Relaxed structures from a DFT study of Ru on Si's site in Si2ON2 (Cmc21)

They can include metastable forms and reference structures, such as a clean host or a free molecule. Learned potentials proposed many of the starting structures, and made any amorphous part.

A periodic cell (N32O16RuSi31, charge +1, net moment 1 μB), relaxed in HSE06:
80
Lattice="8.8846 -5.5009 0 -8.8846 -5.5009 0 0 -5.5009 -9.712" pbc="T T T"
Si -1.567 -10.199 -9.708
Ru -7.428 -10.073 -9.663
O -0.239 -15.044 -9.483
O -4.47 -12.523 -9.512
O 4.505 -12.525 -9.509
O 0.004 -9.876 -9.452
N -6.946 -11.735 -8.952
N -1.951 -11.706 -8.953
N 1.968 -11.699 -8.954
N 6.971 -11.686 -8.962
N -2.489 -8.948 -8.951
N 2.508 -8.949 -8.956
N 6.206 -8.943 -8.953
N -6.202 -8.896 -8.923
Si -1.562 -11.854 -7.284
Si 1.572 -11.849 -7.282
Si -2.827 -9.094 -7.271
Si 2.85 -9.097 -7.271
Si 5.959 -9.079 -7.257
Si -1.581 -6.32 -7.278
Si -5.942 -9.082 -7.213
Si 1.562 -6.346 -7.249
O 0.008 -12.211 -7.062
O -4.391 -9.436 -6.972
O 4.404 -9.419 -6.959
O -0.007 -6.632 -7.034
N -2.509 -13.075 -6.526
N 2.521 -13.071 -6.52
N -6.93 -10.322 -6.545
N -1.896 -10.333 -6.53
N 1.911 -10.332 -6.53
N 6.916 -10.318 -6.536
N -2.487 -7.573 -6.531
N 2.487 -7.582 -6.524
Si -1.559 -10.183 -4.851
Si 1.565 -10.18 -4.854
Si -2.866 -7.429 -4.859
Si 2.88 -7.426 -4.856
Si 6.016 -7.43 -4.851
Si -1.581 -4.681 -4.863
Si 1.56 -4.681 -4.861
Si -6.002 -7.429 -4.847
O 0.005 -9.853 -4.571
O -4.437 -7.11 -4.599
O 4.445 -7.103 -4.603
O -0.006 -4.36 -4.639
N -1.939 -11.693 -4.101
N 1.943 -11.695 -4.105
N -6.403 -8.941 -4.111
N -2.497 -8.942 -4.111
N 2.506 -8.94 -4.109
N 6.393 -8.94 -4.1
N -1.946 -6.188 -4.103
N 1.945 -6.189 -4.106
Si -2.901 -9.079 -2.45
Si 2.917 -9.063 -2.454
Si -7.326 -6.383 -2.451
Si -1.572 -6.352 -2.432
Si 1.558 -6.349 -2.436
Si 7.294 -6.333 -2.429
Si -2.841 -3.601 -2.429
Si 2.849 -3.611 -2.444
O -4.467 -9.4 -2.2
O 4.465 -9.408 -2.174
O -0.003 -6.695 -2.194
O -0.01 -12.088 -2.15
N 2.003 -10.36 -1.714
N -2.03 -10.345 -1.676
N -6.424 -7.611 -1.681
N -2.507 -7.587 -1.673
N 2.496 -7.59 -1.666
N 6.428 -7.604 -1.67
N -1.933 -4.845 -1.668
N 1.938 -4.849 -1.672
Si -2.907 -7.41 -0.009
Si 2.95 -7.366 -0.024
Si 1.57 -4.692 0
Si 7.122 -4.657 -0.006
Si 2.885 -1.965 -0.031
Si -2.824 -1.942 -0.006

A periodic cell (N32O16RuSi31), relaxed in HSE06:
80
Lattice="8.8846 -5.5009 0 -8.8846 -5.5009 0 0 -5.5009 -9.712" pbc="T T T"
Ru 1.398 -15.541 -9.711
Si -1.567 -10.199 -9.71
Si 7.121 -10.133 -9.702
O -4.508 -12.509 -9.537
O 4.502 -12.523 -9.537
O 0.008 -9.898 -9.457
O -0.294 -14.994 -9.395
N -1.976 -11.703 -8.958
N 1.968 -11.714 -8.961
N 6.961 -11.675 -8.958
N 2.52 -8.97 -8.963
N -2.48 -8.939 -8.953
N 6.143 -8.941 -8.96
N 1.873 -6.269 -8.961
N -6.188 -8.913 -8.929
Si -1.563 -11.853 -7.294
Si 1.577 -11.872 -7.292
Si -2.823 -9.088 -7.272
Si 2.838 -9.104 -7.277
Si 5.938 -9.073 -7.26
Si -1.572 -6.309 -7.279
Si 1.566 -6.347 -7.288
Si -5.934 -9.11 -7.249
O 0.004 -12.219 -7.079
O -4.375 -9.436 -6.955
O -0.01 -6.609 -6.992
O 4.392 -9.416 -6.932
N -2.513 -13.069 -6.531
N 2.52 -13.097 -6.533
N 1.912 -10.353 -6.539
N -6.9 -10.346 -6.542
N -1.882 -10.329 -6.536
N 6.903 -10.308 -6.538
N -2.481 -7.567 -6.534
N 2.465 -7.598 -6.527
Si -1.546 -10.179 -4.856
Si 1.582 -10.202 -4.858
Si -6.007 -7.458 -4.863
Si -2.865 -7.428 -4.864
Si 2.876 -7.447 -4.869
Si 6.018 -7.42 -4.854
Si -1.574 -4.676 -4.871
Si 1.576 -4.707 -4.875
O 0.005 -4.38 -4.655
O 0.019 -9.861 -4.579
O -4.439 -7.132 -4.609
O 4.444 -7.106 -4.62
N -1.943 -11.68 -4.099
N 1.941 -11.727 -4.129
N -6.397 -8.967 -4.116
N 2.53 -8.962 -4.125
N -2.476 -8.934 -4.111
N 6.421 -8.924 -4.104
N -1.959 -6.178 -4.104
N 1.946 -6.213 -4.106
Si -2.897 -9.078 -2.451
Si 2.919 -9.098 -2.456
Si -7.294 -6.373 -2.455
Si 1.563 -6.373 -2.436
Si -1.578 -6.349 -2.433
Si 7.316 -6.317 -2.426
Si -2.822 -3.581 -2.433
Si 2.847 -3.626 -2.446
O 0.007 -12.079 -2.175
O -4.462 -9.417 -2.223
O 4.491 -9.366 -2.197
O -0.01 -6.699 -2.205
N 2.064 -10.394 -1.757
N -2.017 -10.333 -1.67
N -6.439 -7.642 -1.688
N -2.523 -7.579 -1.677
N 2.487 -7.615 -1.67
N 6.456 -7.591 -1.668
N 1.943 -4.871 -1.676
N -1.926 -4.838 -1.673
Si -2.952 -7.404 -0.013
Si 2.942 -7.405 -0.02
Si 1.582 -4.708 -0.001
Si -2.825 -1.93 -0.009
Si 2.827 -1.946 -0.025

A periodic cell (N32O16RuSi31, charge -1, net moment 1 μB), relaxed in HSE06:
80
Lattice="8.8846 -5.5009 0 -8.8846 -5.5009 0 0 -5.5009 -9.712" pbc="T T T"
Si -2.987 -12.867 -9.707
Si -1.547 -10.17 -9.695
Si -2.848 -7.404 -9.704
Si 7.148 -10.065 -9.606
O 4.461 -12.584 -9.548
O -4.538 -12.453 -9.547
O 0.036 -9.897 -9.461
O -0.35 -14.972 -9.061
N 1.952 -11.751 -8.986
N -6.28 -8.967 -8.967
N 2.571 -9.013 -8.988
N 1.791 -6.357 -8.989
N -1.991 -11.67 -8.946
N 6.893 -11.638 -8.926
N -2.449 -8.907 -8.939
N 6.06 -8.904 -8.947
Si 1.575 -11.901 -7.315
Si -1.57 -11.825 -7.284
Si -5.98 -9.144 -7.325
Si -2.845 -9.068 -7.269
Si 2.836 -9.117 -7.292
Si 1.531 -6.365 -7.326
Si -1.599 -6.284 -7.264
Si 5.921 -9.039 -7.241
O -0.008 -12.187 -7.068
O -4.4 -9.427 -7.009
O -0.044 -6.601 -6.965
O 4.385 -9.39 -6.884
N 2.503 -13.137 -6.558
N -6.888 -10.388 -6.555
N 1.927 -10.382 -6.566
N -2.512 -13.037 -6.512
N -1.901 -10.303 -6.516
N 6.875 -10.284 -6.516
N -2.503 -7.551 -6.516
N 2.434 -7.618 -6.548
Si 1.604 -10.235 -4.88
Si -6.016 -7.505 -4.897
Si 2.877 -7.474 -4.898
Si 1.592 -4.747 -4.898
Si -1.566 -4.65 -4.865
Si -1.532 -10.147 -4.843
Si -2.871 -7.408 -4.846
Si 6.031 -7.38 -4.833
O 0.022 -4.399 -4.662
O 0.044 -9.856 -4.604
O -4.453 -7.151 -4.61
O 4.445 -7.099 -4.634
N 1.91 -11.786 -4.185
N 2.574 -8.998 -4.164
N -1.947 -11.631 -4.059
N -6.367 -9.017 -4.135
N -2.437 -8.895 -4.078
N 6.48 -8.87 -4.087
N 1.937 -6.253 -4.123
N -1.986 -6.14 -4.087
Si 2.96 -9.133 -2.485
Si -7.238 -6.385 -2.487
Si 1.568 -6.407 -2.451
Si 2.876 -3.661 -2.461
Si -2.861 -9.056 -2.415
Si -1.583 -6.318 -2.421
Si 7.357 -6.26 -2.384
Si -2.771 -3.526 -2.421
O 0.049 -12.042 -2.163
O -4.424 -9.445 -2.231
O 4.548 -9.297 -2.221
O -0.018 -6.694 -2.217
N 2.206 -10.463 -1.834
N -6.426 -7.686 -1.711
N 2.473 -7.656 -1.702
N -2.539 -7.536 -1.658
N 1.966 -4.906 -1.694
N -1.895 -4.799 -1.661
N -1.935 -10.266 -1.61
N 6.488 -7.539 -1.642
Ru 1.277 -10.141 -0.115
Si 2.893 -7.494 -0.03
Si 1.61 -4.738 -0.016
Si 2.809 -1.958 -0.037

A periodic cell (N32O16RuSi31, charge -2), relaxed in HSE06:
80
Lattice="8.8846 -5.5009 0 -8.8846 -5.5009 0 0 -5.5009 -9.712" pbc="T T T"
Si -2.896 -12.898 -9.691
Si -1.559 -10.143 -9.699
Si -2.923 -7.418 -9.707
O 4.368 -12.717 -9.52
O -4.476 -12.579 -9.489
Si 7.463 -10.161 -9.52
O 0.028 -9.857 -9.492
N 2.313 -14.478 -8.992
N 1.92 -11.722 -9.007
N 6.82 -11.685 -8.955
N 2.555 -8.99 -9.009
N -2.475 -8.912 -8.956
N 1.791 -6.34 -8.978
N -2.475 -14.375 -8.936
N -1.972 -11.64 -8.944
O 8.562 -10.188 -8.257
Si -6.078 -9.135 -7.386
Si 1.58 -11.855 -7.327
Si -1.581 -11.777 -7.275
Si 2.889 -9.078 -7.326
Si -2.88 -9.007 -7.282
Si 6.04 -9.035 -7.261
Si 1.505 -6.352 -7.319
Si -1.454 -6.188 -7.34
O -0.006 -12.081 -7.055
O -4.464 -9.36 -7.134
O 4.461 -9.337 -7.062
O -0.005 -6.788 -6.855
N 2.468 -13.12 -6.578
N 1.998 -10.351 -6.577
N 2.51 -7.579 -6.575
N -2.463 -13.025 -6.496
N -6.894 -10.384 -6.534
N -1.972 -10.277 -6.507
N -2.472 -7.507 -6.547
N 6.823 -10.316 -6.442
Si 1.627 -10.198 -4.9
Si -6.008 -7.48 -4.925
Si -2.846 -7.388 -4.887
Si 2.91 -7.432 -4.922
Si 1.592 -4.717 -4.893
Si -1.533 -10.118 -4.848
Si 6.061 -7.362 -4.826
Si -1.575 -4.651 -4.839
O 0.056 -9.83 -4.666
O -4.442 -7.137 -4.652
O 4.476 -7.058 -4.63
O 0.019 -4.384 -4.631
N 1.918 -11.758 -4.199
N 2.6 -8.959 -4.194
N -1.908 -11.617 -4.051
N -6.361 -8.979 -4.136
N -2.427 -8.874 -4.07
N 6.471 -8.859 -4.073
N 1.959 -6.223 -4.132
N -1.984 -6.137 -4.066
Si 2.931 -9.084 -2.502
Si 1.582 -6.351 -2.466
Si -7.243 -6.335 -2.499
Si 2.907 -3.602 -2.463
Si -2.813 -9.052 -2.39
Si -1.579 -6.296 -2.415
Si 7.355 -6.242 -2.36
Si -2.806 -3.513 -2.418
O -4.397 -9.409 -2.22
O 4.513 -9.323 -2.218
O -0.002 -6.635 -2.209
O 0.054 -12.064 -2.103
N 2.058 -10.346 -1.894
N -6.371 -7.605 -1.721
N 2.478 -7.6 -1.731
N 6.425 -7.514 -1.656
N -1.913 -4.778 -1.663
N 1.972 -4.844 -1.712
N -1.874 -10.246 -1.591
N -2.502 -7.522 -1.648
Ru 1.017 -10.268 -0.21
Si 2.782 -7.539 -0.034
Si 1.6 -4.704 -0.034
Si 2.827 -1.927 -0.025

A periodic cell (N32O16RuSi31, charge -3, net moment 1 μB), relaxed in HSE06:
80
Lattice="8.8846 -5.5009 0 -8.8846 -5.5009 0 0 -5.5009 -9.712" pbc="T T T"
Si -2.894 -12.951 -9.706
O 4.415 -12.566 -9.558
Si 7.55 -10.209 -9.582
O -4.477 -12.623 -9.498
O -0.008 -9.869 -9.503
N -2.447 -14.425 -8.966
N 2.505 -14.415 -8.954
N -1.979 -11.673 -8.963
N 1.914 -11.707 -8.993
N 6.898 -11.724 -8.98
N 2.533 -8.995 -9.006
N -2.522 -8.93 -8.978
N 1.766 -6.362 -8.968
O 8.53 -10.235 -8.115
Si -6.007 -9.095 -7.355
Si -1.347 -6.117 -7.378
Si 1.581 -11.854 -7.314
Si -1.584 -11.803 -7.293
Si 2.879 -9.077 -7.327
Si 6.04 -9.076 -7.297
Si -2.842 -8.99 -7.282
Si 1.534 -6.338 -7.313
O -0.008 -12.113 -7.065
O 4.452 -9.356 -7.099
O -4.412 -9.336 -7.023
O 0.045 -6.786 -6.786
N 1.977 -10.338 -6.567
N 2.53 -7.578 -6.565
N -2.411 -7.503 -6.566
N -2.484 -13.053 -6.528
N 2.477 -13.096 -6.545
N -6.845 -10.367 -6.529
N -1.942 -10.29 -6.542
N 6.771 -10.346 -6.426
Si 1.614 -10.198 -4.885
Si -1.552 -10.148 -4.872
Si -5.995 -7.457 -4.9
Si -2.823 -7.397 -4.921
Si 2.886 -7.434 -4.907
Si 6.032 -7.399 -4.858
Si 1.592 -4.699 -4.902
Si -1.59 -4.668 -4.846
O 0.035 -9.871 -4.658
O -4.419 -7.138 -4.662
O 0.009 -4.378 -4.662
O 4.455 -7.088 -4.629
N 1.959 -11.728 -4.173
N 2.549 -8.943 -4.165
N -1.961 -11.643 -4.108
N -6.38 -8.958 -4.122
N -2.443 -8.894 -4.104
N 6.427 -8.892 -4.081
N -1.964 -6.161 -4.07
N 1.951 -6.205 -4.122
Si 2.854 -9.1 -2.463
Si -7.315 -6.334 -2.484
Si 1.583 -6.345 -2.452
Si 2.883 -3.58 -2.452
Si -2.825 -9.093 -2.423
Si -1.586 -6.324 -2.418
Si 7.319 -6.297 -2.421
Si -2.868 -3.552 -2.426
O -0.006 -12.241 -2.323
O -4.422 -9.393 -2.233
O 4.447 -9.384 -2.218
O -0.003 -6.632 -2.196
N 1.897 -10.321 -1.873
N -1.912 -10.309 -1.659
N -6.393 -7.584 -1.708
N -2.496 -7.566 -1.666
N 2.487 -7.583 -1.71
N 6.389 -7.556 -1.685
N -1.957 -4.811 -1.672
N 1.952 -4.83 -1.705
Ru 0.952 -10.205 -0.118
Si 2.846 -7.49 -0.009
Si -1.596 -4.662 0.001
Si 1.574 -4.7 -0.026
Si -2.9 -1.904 -0.012
Si 2.804 -1.925 -0.013

A periodic cell (N32O16RuSi31, charge -4, net moment 2 μB), relaxed in HSE06:
80
Lattice="8.8846 -5.5009 0 -8.8846 -5.5009 0 0 -5.5009 -9.712" pbc="T T T"
Si -1.302 -15.646 -9.651
Si 2.826 -7.426 -9.711
O 4.436 -12.519 -9.568
O -4.45 -12.636 -9.546
O -0.01 -9.878 -9.502
N -2.497 -14.447 -8.974
N -1.972 -11.686 -8.972
N 1.924 -11.713 -8.983
N 6.933 -11.698 -9.01
N 2.538 -9.007 -8.996
N -2.521 -8.925 -8.984
N 2.609 -14.417 -8.94
N 1.9 -6.34 -8.922
O 8.505 -10.184 -8.059
Si -1.297 -6.056 -7.42
Si 1.584 -11.864 -7.307
Si -1.581 -11.82 -7.303
Si -5.97 -9.099 -7.34
Si 2.869 -9.082 -7.312
Si 6.025 -9.095 -7.31
Si -2.82 -8.984 -7.282
Si 1.58 -6.334 -7.314
O -0.006 -12.134 -7.066
O 4.439 -9.368 -7.073
O -4.381 -9.336 -6.971
O 0.072 -6.773 -6.817
N -1.923 -10.3 -6.56
N 1.964 -10.344 -6.553
N -2.386 -7.501 -6.578
N -2.49 -13.067 -6.54
N 2.481 -13.099 -6.533
N -6.816 -10.364 -6.51
N 2.531 -7.592 -6.536
N 6.739 -10.363 -6.42
Si -1.557 -10.159 -4.882
Si 1.609 -10.198 -4.864
Si -6.005 -7.451 -4.888
Si -2.825 -7.403 -4.945
Si 2.887 -7.438 -4.889
Si 6.031 -7.417 -4.87
Si -1.604 -4.684 -4.852
Si 1.588 -4.701 -4.897
O 0.026 -9.867 -4.655
O -4.422 -7.139 -4.668
O -0.002 -4.393 -4.674
O 4.459 -7.092 -4.622
N 1.951 -11.728 -4.155
N 2.549 -8.942 -4.154
N -1.954 -11.666 -4.137
N -6.411 -8.946 -4.112
N -2.465 -8.908 -4.132
N 6.414 -8.909 -4.082
N -1.967 -6.176 -4.073
N 1.959 -6.2 -4.11
Si -2.855 -9.104 -2.452
Si -7.347 -6.311 -2.457
Si 2.826 -9.108 -2.443
Si -1.581 -6.34 -2.423
Si 1.593 -6.345 -2.44
Si 7.289 -6.307 -2.437
Si -2.888 -3.571 -2.426
Si 2.847 -3.559 -2.442
O -0.035 -12.247 -2.332
O -4.458 -9.35 -2.255
O 4.429 -9.409 -2.219
O 0.004 -6.616 -2.208
N 1.831 -10.291 -1.887
N -2.023 -10.352 -1.701
N -6.429 -7.575 -1.69
N -2.482 -7.589 -1.684
N 2.517 -7.568 -1.706
N 6.38 -7.579 -1.693
N -1.966 -4.826 -1.674
N 1.946 -4.827 -1.693
Ru 0.904 -10.118 -0.054
Si -2.877 -7.472 -0.011
Si 2.873 -7.49 0.001
Si -1.601 -4.668 -0.002
Si 1.578 -4.706 -0.013
Si -2.88 -1.879 -0.013

A periodic cell (N32O16RuSi31, charge +4), relaxed in HSE06:
80
Lattice="8.8846 -5.5009 0 -8.8846 -5.5009 0 0 -5.5009 -9.712" pbc="T T T"
O 4.423 -12.476 -9.699
Si 7.125 -10.136 -9.707
Si 1.49 -10.102 -9.624
O -0.046 -9.738 -9.628
O -4.463 -12.504 -9.446
O -0.145 -15.106 -9.264
N -2.553 -14.357 -8.952
N -1.936 -11.625 -8.968
N 6.868 -11.625 -8.96
N -2.546 -8.878 -8.974
N 1.929 -11.624 -8.921
N -6.803 -11.382 -8.879
N 2.416 -8.832 -8.918
N -6.244 -10.123 -8.829
Si 1.594 -11.912 -7.261
Si -1.539 -11.793 -7.293
Si -2.823 -9.063 -7.284
Si 2.864 -9.103 -7.256
Si -1.64 -6.288 -7.287
Si 6.006 -9.011 -7.25
O -0.059 -6.693 -7.189
Si 1.488 -6.365 -7.174
O 0.02 -12.208 -7.08
O 4.438 -9.375 -7.071
Si -5.94 -9.308 -7.123
O -4.375 -9.514 -6.999
N -1.835 -10.261 -6.551
N -6.389 -7.736 -6.592
N -2.513 -12.997 -6.537
N 1.993 -10.398 -6.527
N 6.956 -10.265 -6.542
N 2.453 -7.596 -6.517
N -2.543 -7.533 -6.547
N 1.921 -4.926 -6.381
Si 1.604 -10.237 -4.869
Si -1.502 -10.128 -4.867
Si -6.015 -7.545 -4.88
Si -2.889 -7.414 -4.871
Si 2.902 -7.434 -4.865
Si 6.02 -7.343 -4.864
Si -1.613 -4.635 -4.855
Si 1.506 -4.745 -4.736
O 0.072 -9.838 -4.566
O -4.475 -7.201 -4.615
O 4.436 -7.02 -4.602
O -0.038 -4.389 -4.511
N 1.935 -11.793 -4.157
N 2.592 -8.985 -4.157
N -1.913 -11.626 -4.107
N -2.432 -8.892 -4.11
N 6.377 -8.865 -4.129
N -2.033 -6.134 -4.117
N -6.396 -9.036 -4.027
N 1.886 -6.295 -4.034
Si 2.994 -9.121 -2.538
Si -2.817 -9.039 -2.456
Si -7.314 -6.501 -2.512
Si -1.706 -6.272 -2.45
Si -2.813 -3.492 -2.46
Si 1.395 -6.5 -2.441
Si 7.354 -6.274 -2.45
Si 2.978 -3.706 -2.398
O -4.358 -9.491 -2.154
O 0.029 -12.121 -2.14
O 4.499 -9.246 -2.12
O -0.135 -6.611 -2.124
N 2.076 -10.429 -1.843
N -1.855 -10.248 -1.676
N -6.421 -7.704 -1.651
N -2.579 -7.524 -1.679
N 6.451 -7.508 -1.693
N -2.007 -4.776 -1.692
N 2.234 -7.827 -1.524
N 2.237 -5.157 -1.493
Ru 1.401 -9.607 -0.358
Si 2.963 -6.621 -0.436
Si -2.859 -1.888 -0.052
Si -2.885 -7.335 -0.006
Si -1.632 -4.62 -0.035
Si 2.913 -1.908 -0.025

A periodic cell (N32O16RuSi31, charge -2, net moment 2 μB), relaxed in HSE06:
80
Lattice="8.8846 -5.5009 0 -8.8846 -5.5009 0 0 -5.5009 -9.712" pbc="T T T"
Si -3.009 -12.874 -9.694
Si -1.559 -10.165 -9.684
Si -2.842 -7.381 -9.7
O 4.49 -12.467 -9.608
Si 7.196 -10.06 -9.57
O -4.557 -12.451 -9.534
O 0.028 -9.897 -9.459
N 1.952 -11.744 -8.988
N 2.592 -9.034 -8.992
N -6.139 -8.916 -8.966
N 6.038 -8.917 -8.952
N 1.701 -6.437 -8.992
O -0.377 -14.955 -8.903
N -2.003 -11.669 -8.939
N 6.916 -11.642 -8.91
N -2.471 -8.9 -8.933
Si 1.587 -11.896 -7.317
Si -1.562 -11.827 -7.282
Si -5.947 -9.119 -7.347
Si -2.841 -9.063 -7.253
Si 2.833 -9.104 -7.294
Si -1.584 -6.274 -7.252
Si 1.523 -6.349 -7.349
Si 5.918 -9.038 -7.245
O 0.001 -12.176 -7.07
O -4.38 -9.419 -6.931
O 4.382 -9.367 -6.869
O -0.041 -6.567 -6.903
N -6.868 -10.371 -6.573
N 1.929 -10.372 -6.566
N 2.431 -7.605 -6.554
N 2.51 -13.125 -6.55
N -2.5 -13.04 -6.508
N -1.887 -10.302 -6.514
N 6.847 -10.288 -6.498
N -2.479 -7.551 -6.501
Si 1.622 -10.232 -4.873
Si -6.007 -7.497 -4.896
Si 2.875 -7.46 -4.91
Si 1.602 -4.733 -4.921
Si -1.563 -4.644 -4.86
Si -1.523 -10.148 -4.838
Si -2.856 -7.408 -4.835
Si 6.031 -7.375 -4.832
O 0.026 -4.389 -4.677
O 0.053 -9.867 -4.6
O -4.438 -7.159 -4.607
O 4.446 -7.091 -4.646
N 1.937 -11.777 -4.188
N 2.578 -8.977 -4.172
N -1.968 -11.619 -4.053
N -6.364 -9.008 -4.135
N -2.413 -8.891 -4.063
N 6.485 -8.863 -4.079
N 1.942 -6.235 -4.13
N -1.98 -6.134 -4.072
Si 2.952 -9.112 -2.483
Si -7.239 -6.368 -2.481
Si 1.582 -6.388 -2.455
Si 2.882 -3.643 -2.459
Si -2.843 -9.065 -2.399
Si -1.579 -6.318 -2.406
Si 7.372 -6.264 -2.382
Si -2.772 -3.519 -2.412
O 0.045 -12.132 -2.274
O -4.413 -9.445 -2.238
O 4.548 -9.288 -2.228
O -0.009 -6.679 -2.216
N 2.175 -10.432 -1.878
N -6.409 -7.669 -1.712
N 2.507 -7.616 -1.716
N 1.96 -4.883 -1.696
N -1.906 -4.8 -1.65
N -1.903 -10.267 -1.588
N -2.532 -7.54 -1.642
N 6.506 -7.541 -1.634
Ru 1.213 -10.113 -0.154
Si 2.932 -7.474 -0.027
Si 1.61 -4.735 -0.013
Si 2.775 -1.952 -0.022

A periodic cell (N32O16RuSi31, charge +2), relaxed in HSE06:
80
Lattice="8.8846 -5.5009 0 -8.8846 -5.5009 0 0 -5.5009 -9.712" pbc="T T T"
Si -1.562 -10.199 -9.709
Ru -7.384 -10.113 -9.672
O -0.184 -15.092 -9.584
O -4.434 -12.54 -9.496
O 4.503 -12.548 -9.495
O 0.006 -9.859 -9.453
N 1.968 -11.694 -8.952
N 6.967 -11.693 -8.965
N -2.49 -8.955 -8.952
N 2.503 -8.941 -8.955
N -2.616 -14.44 -8.945
N 2.629 -14.388 -8.918
N -6.883 -11.711 -8.945
N -1.929 -11.704 -8.95
Si -1.562 -11.851 -7.276
Si 1.566 -11.838 -7.277
Si -2.838 -9.099 -7.275
Si 2.861 -9.098 -7.27
Si 5.978 -9.081 -7.254
Si -1.598 -6.331 -7.278
Si -5.965 -9.073 -7.189
Si 1.546 -6.353 -7.22
O 0.009 -12.204 -7.05
O -0.015 -6.657 -7.077
O -4.416 -9.444 -7.017
O 4.416 -9.419 -6.987
N -2.507 -13.078 -6.522
N 2.517 -13.06 -6.514
N -6.959 -10.316 -6.545
N -1.913 -10.335 -6.526
N 1.915 -10.324 -6.528
N 6.926 -10.325 -6.535
N -2.505 -7.579 -6.532
N 2.495 -7.576 -6.528
Si -1.571 -10.184 -4.85
Si 1.55 -10.17 -4.858
Si -2.869 -7.429 -4.856
Si 2.881 -7.411 -4.855
Si 6.014 -7.435 -4.85
Si -1.586 -4.684 -4.858
Si -5.997 -7.417 -4.842
Si 1.545 -4.667 -4.849
O -0.005 -9.85 -4.568
O -4.438 -7.096 -4.589
O 4.443 -7.102 -4.595
O -0.016 -4.345 -4.623
N -1.938 -11.699 -4.101
N 1.941 -11.682 -4.096
N 6.373 -8.95 -4.1
N -6.407 -8.928 -4.107
N -2.511 -8.945 -4.111
N 2.491 -8.929 -4.108
N -1.939 -6.195 -4.104
N 1.942 -6.178 -4.109
Si -2.902 -9.073 -2.451
Si 2.932 -9.028 -2.472
Si -7.353 -6.415 -2.467
Si -1.567 -6.353 -2.434
Si 1.552 -6.336 -2.441
Si 7.274 -6.34 -2.432
Si -2.848 -3.614 -2.429
Si 2.855 -3.608 -2.445
O -4.468 -9.387 -2.181
O 4.449 -9.434 -2.16
O 0.001 -6.694 -2.187
O -0.022 -12.075 -2.125
N 1.981 -10.351 -1.688
N -2.039 -10.349 -1.678
N -6.415 -7.592 -1.674
N -2.493 -7.59 -1.673
N 2.496 -7.582 -1.669
N 6.412 -7.611 -1.674
N -1.935 -4.849 -1.668
N 1.938 -4.839 -1.674
Si -2.864 -7.412 -0.008
Si 2.952 -7.345 -0.031
Si 1.562 -4.686 -0.004
Si 7.117 -4.677 -0.015
Si -2.824 -1.955 -0.006
Si 2.941 -1.991 -0.036

A periodic cell (N32O16RuSi31, charge -4), relaxed in HSE06:
80
Lattice="8.8846 -5.5009 0 -8.8846 -5.5009 0 0 -5.5009 -9.712" pbc="T T T"
Si 2.856 -12.965 -9.693
Si 7.637 -10.327 -9.677
Si 1.557 -10.182 -9.709
Si 2.835 -7.432 -9.684
O 4.418 -12.497 -9.553
O -4.424 -12.71 -9.497
O -0.033 -9.854 -9.493
N -2.367 -14.484 -8.994
N 6.894 -11.768 -8.987
N -1.961 -11.699 -8.982
N 1.905 -11.689 -8.966
N -2.571 -8.958 -8.993
N 2.513 -8.991 -8.961
N 2.585 -14.391 -8.934
N 1.905 -6.309 -8.898
O -0.282 -4.86 -8.178
Si -1.308 -6.14 -7.409
Si -1.581 -11.814 -7.308
Si 1.584 -11.837 -7.281
Si -5.998 -9.063 -7.331
Si 2.884 -9.076 -7.289
Si 6.066 -9.109 -7.342
Si -2.853 -8.994 -7.285
Si 1.553 -6.303 -7.282
O -0.009 -12.112 -7.051
O 4.471 -9.375 -7.12
O -4.408 -9.33 -6.962
O 0.07 -6.817 -6.776
N -2.489 -13.073 -6.564
N -1.942 -10.297 -6.57
N 2.551 -7.56 -6.553
N -2.402 -7.511 -6.575
N 2.468 -13.074 -6.501
N 6.824 -10.352 -6.458
N -6.848 -10.329 -6.494
N 1.979 -10.329 -6.518
Si -1.572 -10.154 -4.89
Si -2.842 -7.401 -4.935
Si 2.875 -7.408 -4.901
Si 6.014 -7.418 -4.898
Si -1.582 -4.68 -4.862
Si 1.598 -4.66 -4.87
Si 1.604 -10.207 -4.819
Si -6.033 -7.397 -4.837
O 0.009 -9.867 -4.655
O -4.427 -7.114 -4.661
O 4.449 -7.099 -4.637
O 0.005 -4.375 -4.641
N -2.025 -11.642 -4.156
N 2.528 -8.899 -4.161
N 1.943 -11.698 -4.077
N -6.397 -8.918 -4.084
N -2.475 -8.905 -4.126
N 6.413 -8.909 -4.109
N -1.96 -6.173 -4.084
N 1.971 -6.166 -4.103
O 8.792 -6.901 -2.562
Si 2.868 -9.018 -2.473
Si 7.28 -6.341 -2.478
Si -2.843 -9.11 -2.442
Si -1.573 -6.337 -2.433
Si 1.602 -6.3 -2.435
Si -2.877 -3.571 -2.449
Si 2.852 -3.516 -2.415
Si -7.487 -6.262 -2.263
O 4.441 -9.403 -2.24
O -4.447 -9.346 -2.216
O 0.015 -6.613 -2.205
N 1.847 -10.184 -1.948
N -1.952 -10.357 -1.714
N -2.462 -7.592 -1.685
N 6.345 -7.577 -1.702
N 2.543 -7.506 -1.7
N -1.965 -4.826 -1.686
N 1.934 -4.786 -1.676
N -6.425 -7.539 -1.646
Ru 0.988 -10.331 -0.22
Si -2.839 -7.512 -0.007
Si -1.615 -4.675 -0.008
Si -2.923 -1.917 -0.024
